Computed properties of Cr2MoRh6Pt3 (C2/m)

Cr2MoRh6Pt3 was derived from CrRh2Pt (P4/mmm) by replacing 33.3% of the Cr by Mo in an ordered pattern.

Structure relaxed by r2SCAN in a DFT program. Relaxed separately: the hybrid HSE06 and PBEsol.

Computing times, on virtual CPUs of a shared AMD EPYC server
Method | k-points | One run
r2SCAN | 7×7×5 | 1.8 min on 2 CPUs
PBEsol | 7×7×5 | 94 s on 2 CPUs
r2SCAN (second run) | 7×7×5 | 85 s on 2 CPUs
HSE06 | 7×7×5 | 2.2 min on 16 CPUs
PBEsol+DMFT (w2dynamics) | 8×8×6 | not given
One run is the wall time to compute the 12-atom cell from scratch, at fixed geometry with those k-points, plus any analysis of its bands, orbitals and charges, which differs between methods. DMFT's k-points and times are for primitive cells, which can have fewer atoms, and one run covers its bands and all the iterations of its loop.

r2SCAN tends to overstate a metal's moments. HSE06 tends to make a metal's bands too wide and its moments too large, so a GGA is often nearer to measurement. Bulk Cr2MoRh6Pt3 was computed with parallel spins. At its relaxed geometry under PBEsol, the lower of two antiparallel starts ends about 95 meV per magnetic atom higher, and no other order was tried. That test may not hold for r2SCAN, which finds much larger moments.

data_Cr2MoRh6Pt3
_symmetry_space_group_name_H-M 'C2/m'
_symmetry_Int_Tables_number 12
_cell_length_a 9.366
_cell_length_b 5.442
_cell_length_c 6.65
_cell_angle_alpha 90
_cell_angle_beta 90.49
_cell_angle_gamma 90
loop_
_atom_site_label
_atom_site_fract_x
_atom_site_fract_y
_atom_site_fract_z
Mo1 0 0 0
Cr1 0.3328 0 0.3284
Rh1 0.25 0.25 0
Rh2 0.0823 0.2486 0.3315
Pt1 0.1676 0 0.6656
Pt2 0 0.5 0

At 0 K, r2SCAN finds no imaginary vibration at the zone centre.

Property | Method and value
Formation energy (eV/atom) | r2SCAN gives −0.253, HSE06 gives −0.285, PBEsol gives −0.203
Spin moment per atom (μB) | r2SCAN gives 0.41, HSE06 gives 0.42, PBEsol gives 0.35
Volume per atom (Å³) | r2SCAN gives 14.12, HSE06 gives 14.03, PBEsol gives 13.77
Bulk modulus (GPa) | PBEsol gives 278

It has no band gap in r2SCAN. It has none in HSE06 either. Dynamical mean-field theory (PBEsol+DMFT in w2dynamics; U = 4.5 eV and J = 0.7 eV on Cr d; U = 3.2 eV and J = 0.53 eV on Mo d; U = 4.5 eV and J = 0.67 eV on Rh d) describes the paramagnet at 600 K. Such results depend on U and J. The paramagnet is a bad metal, in which d electrons of Cr scatter too strongly to form quasiparticles, so it has no mass enhancement. It has unscreened d moments of up to 2.9 μB.